Relaxed structures: LaAg2Al3

In LaAg2Al3, one La atom in 9 was replaced by Y, Zr or Hf. All runs used one cell of 54 atoms, in which the atoms and the lattice relaxed.

LaAg2Al3 (P6/mmm), relaxed in r2SCAN:
{"group": "P6/mmm", "cell": {"a": 5.6, "c": 4.384}, "sites": [["Ag", "2c", "1/3", "2/3", 0], ["Al", "3g", 0, 0.5, 0.5], ["La", "1a", 0, 0, 0]]}

LaAg2Al3 (P6/mmm), relaxed in HSE06:
{"group": "P6/mmm", "cell": {"a": 5.609, "c": 4.396}, "sites": [["Ag", "2c", "1/3", "2/3", 0], ["Al", "3g", 0, 0.5, 0.5], ["La", "1a", 0, 0, 0]]}

Y substituting for La in LaAg2Al3 (P6/mmm), 1 in 9, relaxed in r2SCAN:
{"group": "R-3m", "cell": {"a": 16.756, "c": 13.134}, "sites": [["Ag", "18h", 0.1084, 0.2168, 0.9998], ["Ag", "18h", 0.1105, 0.5552, 0.0002], ["Ag", "18h", 0.111, 0.222, 0.6667], ["Al", "9d", 0, 0.5, 0.5], ["Al", "18g", 0, 0.1672, 0.5], ["Al", "18h", 0.0007, 0.5004, 0.8324], ["Al", "36i", 0.0001, 0.1663, 0.8329], ["La", "6c", 0, 0, 0.334], ["La", "18f", 0, 0.3323, 0], ["Y", "3a", 0, 0, 0]]}

Y substituting for La in LaAg2Al3 (P6/mmm), 1 in 9, relaxed in PBEsol:
{"group": "R-3m", "cell": {"a": 16.647, "c": 13.024}, "sites": [["Ag", "18h", 0.1084, 0.2167, 0.9998], ["Ag", "18h", 0.1103, 0.5552, 0.0003], ["Ag", "18h", 0.111, 0.222, 0.6667], ["Al", "9d", 0, 0.5, 0.5], ["Al", "18g", 0, 0.1672, 0.5], ["Al", "18h", 0.0007, 0.5004, 0.8322], ["Al", "36i", 0.0001, 0.1665, 0.8327], ["La", "6c", 0, 0, 0.3341], ["La", "18f", 0, 0.3323, 0], ["Y", "3a", 0, 0, 0]]}

Y substituting for La in LaAg2Al3 (P6/mmm), 1 in 9, relaxed in HSE06:
{"group": "R-3m", "cell": {"a": 16.783, "c": 13.171}, "sites": [["Ag", "18h", 0.1084, 0.2167, 0.9998], ["Ag", "18h", 0.1104, 0.5552, 0.0002], ["Ag", "18h", 0.1111, 0.2221, 0.6666], ["Al", "9d", 0, 0.5, 0.5], ["Al", "18g", 0, 0.1672, 0.5], ["Al", "18h", 0.0007, 0.5004, 0.8324], ["Al", "36i", 0.0001, 0.1664, 0.8328], ["La", "6c", 0, 0, 0.334], ["La", "18f", 0, 0.3322, 0], ["Y", "3a", 0, 0, 0]]}

Zr substituting for La in LaAg2Al3 (P6/mmm), 1 in 9, relaxed in r2SCAN:
{"group": "R3m", "cell": {"a": 16.716, "c": 13.156}, "sites": [["Ag", "9b", 0.1043, 0.2087, 0.0026], ["Ag", "9b", 0.1094, 0.5547, 0.0014], ["Ag", "9b", 0.1111, 0.2222, 0.6668], ["Ag", "9b", 0.209, 0.1045, 0.0027], ["Ag", "9b", 0.2213, 0.4426, 0.333], ["Ag", "9b", 0.2221, 0.4443, 0.0015], ["Al", "9b", 0.0008, 0.5004, 0.5014], ["Al", "9b", 0.0017, 0.5009, 0.8319], ["Al", "9b", 0.1677, 0.3353, 0.5021], ["Al", "18c", 0.0001, 0.1636, 0.8327], ["Al", "18c", 0.0002, 0.1682, 0.5006], ["Al", "18c", 0.1653, 0.498, 0.8369], ["La", "3a", 0, 0, 0.3365], ["La", "3a", 0, 0, 0.6651], ["La", "18c", 0.003, 0.3353, 0.669], ["Zr", "3a", 0, 0, 0.9432]]}

Zr substituting for La in LaAg2Al3 (P6/mmm), 1 in 9, relaxed in PBEsol:
{"group": "R3m", "cell": {"a": 16.614, "c": 13.03}, "sites": [["Ag", "9b", 0.1047, 0.2094, 0.0022], ["Ag", "9b", 0.1092, 0.5546, 0.0014], ["Ag", "9b", 0.111, 0.222, 0.6668], ["Ag", "9b", 0.2097, 0.1049, 0.0025], ["Ag", "9b", 0.2213, 0.4425, 0.333], ["Ag", "9b", 0.2221, 0.1111, 0.3346], ["Al", "9b", 0.0007, 0.5004, 0.5013], ["Al", "9b", 0.0016, 0.5008, 0.8316], ["Al", "9b", 0.1676, 0.3353, 0.5025], ["Al", "18c", 0, 0.1639, 0.8326], ["Al", "18c", 0.0001, 0.1681, 0.5005], ["Al", "18c", 0.1653, 0.4981, 0.8368], ["La", "3a", 0, 0, 0.3361], ["La", "3a", 0, 0, 0.6658], ["La", "18c", 0.0029, 0.3353, 0.6687], ["Zr", "3a", 0, 0, 0.9489]]}

Zr substituting for La in LaAg2Al3 (P6/mmm), 1 in 9, relaxed in HSE06:
{"group": "R3m", "cell": {"a": 16.746, "c": 13.184}, "sites": [["Ag", "9b", 0.1044, 0.2089, 0.0022], ["Ag", "9b", 0.1094, 0.5547, 0.0008], ["Ag", "9b", 0.1111, 0.2222, 0.6662], ["Ag", "9b", 0.2092, 0.1046, 0.0022], ["Ag", "9b", 0.2213, 0.4427, 0.3323], ["Ag", "9b", 0.2221, 0.4442, 0.001], ["Al", "9b", 0.0009, 0.5004, 0.5009], ["Al", "9b", 0.0018, 0.5009, 0.8313], ["Al", "9b", 0.1677, 0.3354, 0.5014], ["Al", "18c", 0.0001, 0.1632, 0.8323], ["Al", "18c", 0.0002, 0.1684, 0.4999], ["Al", "18c", 0.1649, 0.4975, 0.8365], ["La", "3a", 0, 0, 0.335], ["La", "3a", 0, 0, 0.6637], ["La", "18c", 0.0031, 0.3352, 0.6689], ["Zr", "3a", 0, 0, 0.9414]]}

Hf substituting for La in LaAg2Al3 (P6/mmm), 1 in 9, relaxed in r2SCAN:
{"group": "R3m", "cell": {"a": 16.702, "c": 13.176}, "sites": [["Ag", "9b", 0.103, 0.2059, 0.9972], ["Ag", "9b", 0.1087, 0.5544, 0.0009], ["Ag", "9b", 0.1108, 0.5554, 0.3316], ["Ag", "9b", 0.2053, 0.1027, 0.9972], ["Ag", "9b", 0.2211, 0.4422, 0.3317], ["Ag", "9b", 0.2221, 0.4441, 0.0003], ["Al", "9b", 0.0024, 0.5012, 0.8312], ["Al", "9b", 0.1671, 0.3341, 0.832], ["Al", "9b", 0.1677, 0.3355, 0.5019], ["Al", "18c", 0.0007, 0.1692, 0.829], ["Al", "18c", 0.1636, 0.0001, 0.1683], ["Al", "18c", 0.165, 0.4982, 0.1662], ["Hf", "3a", 0, 0, 0.0654], ["La", "3a", 0, 0, 0.336], ["La", "3a", 0, 0, 0.6623], ["La", "18c", 0.0011, 0.3306, 0.9978]]}

Hf substituting for La in LaAg2Al3 (P6/mmm), 1 in 9, relaxed in PBEsol:
{"group": "R3m", "cell": {"a": 16.602, "c": 13.051}, "sites": [["Ag", "9b", 0.1032, 0.2065, 0.9974], ["Ag", "9b", 0.1084, 0.5542, 0.0009], ["Ag", "9b", 0.1111, 0.2221, 0.6651], ["Ag", "9b", 0.2058, 0.1029, 0.9975], ["Ag", "9b", 0.221, 0.442, 0.3317], ["Ag", "9b", 0.2221, 0.4443, 0.0003], ["Al", "9b", 0.0023, 0.5012, 0.8307], ["Al", "9b", 0.1671, 0.3342, 0.832], ["Al", "9b", 0.1677, 0.3353, 0.5024], ["Al", "18c", 0.0006, 0.1693, 0.829], ["Al", "18c", 0.1641, 0, 0.1685], ["Al", "18c", 0.1652, 0.4984, 0.1662], ["Hf", "3a", 0, 0, 0.0607], ["La", "3a", 0, 0, 0.3351], ["La", "3a", 0, 0, 0.6625], ["La", "18c", 0.0009, 0.3305, 0.998]]}

Hf substituting for La in LaAg2Al3 (P6/mmm), 1 in 9, relaxed in HSE06:
{"group": "R3m", "cell": {"a": 16.736, "c": 13.203}, "sites": [["Ag", "9b", 0.1033, 0.2065, 0.9972], ["Ag", "9b", 0.1088, 0.5544, 0.0009], ["Ag", "9b", 0.1108, 0.5554, 0.3316], ["Ag", "9b", 0.2061, 0.103, 0.997], ["Ag", "9b", 0.2212, 0.4423, 0.3318], ["Ag", "9b", 0.2221, 0.4442, 0.0003], ["Al", "9b", 0.0023, 0.5012, 0.8313], ["Al", "9b", 0.1671, 0.3342, 0.8319], ["Al", "9b", 0.1677, 0.3355, 0.5019], ["Al", "18c", 0.0009, 0.1696, 0.829], ["Al", "18c", 0.1634, 0.0001, 0.1681], ["Al", "18c", 0.1649, 0.498, 0.1663], ["Hf", "3a", 0, 0, 0.0653], ["La", "3a", 0, 0, 0.3369], ["La", "3a", 0, 0, 0.6634], ["La", "18c", 0.0012, 0.3307, 0.9974]]}
